Relaxed structures: BN

Films of BN with (110) faces were cut to different thicknesses. Each has the bulk's composition, and bare surfaces. The in-plane lattice was held at the bulk's, and all atoms relaxed.

The (110) surface of BN (F-43m), 14.0 Å film, relaxed in PBEsol (Quantum ESPRESSO):
22
Lattice="3.6072 0 0 0 2.5507 0 0 0 25.754" pbc="T T F"
N 0.966 0 6.504
B 1.631 1.275 6.717
B 0.003 0 7.722
N 2.734 1.275 7.746
N 0.91 0 9.052
B 1.809 1.275 9.062
B 0.013 0 10.323
N 2.719 1.275 10.324
N 0.914 0 11.602
B 1.815 1.275 11.602
B 0.012 0 12.877
N 2.718 1.275 12.877
N 0.914 0 14.152
B 1.815 1.275 14.152
B 0.013 0 15.431
N 2.719 1.275 15.43
N 0.91 0 16.702
B 1.809 1.275 16.692
B 0.003 0 18.032
N 2.734 1.275 18.008
B 1.631 1.275 19.037
N 0.966 0 19.25

The (110) surface of BN (F-43m), 19.1 Å film, relaxed in PBEsol (Quantum ESPRESSO):
30
Lattice="3.6072 0 0 0 2.5507 0 0 0 30.8556" pbc="T T F"
N 0.963 0 6.504
B 1.628 1.275 6.717
B 0 0 7.722
N 2.731 1.275 7.746
N 0.907 0 9.052
B 1.806 1.275 9.062
B 0.01 0 10.323
N 2.715 1.275 10.324
N 0.91 0 11.602
B 1.812 1.275 11.602
B 0.009 0 12.877
N 2.714 1.275 12.877
N 0.911 0 14.153
B 1.812 1.275 14.152
B 0.009 0 15.428
N 2.714 1.275 15.428
N 0.911 0 16.703
B 1.812 1.275 16.703
B 0.009 0 17.978
N 2.714 1.275 17.979
N 0.91 0 19.253
B 1.812 1.275 19.253
B 0.01 0 20.532
N 2.715 1.275 20.531
N 0.907 0 21.803
B 1.806 1.275 21.793
B 0 0 23.134
N 2.731 1.275 23.11
B 1.628 1.275 24.139
N 0.963 0 24.351
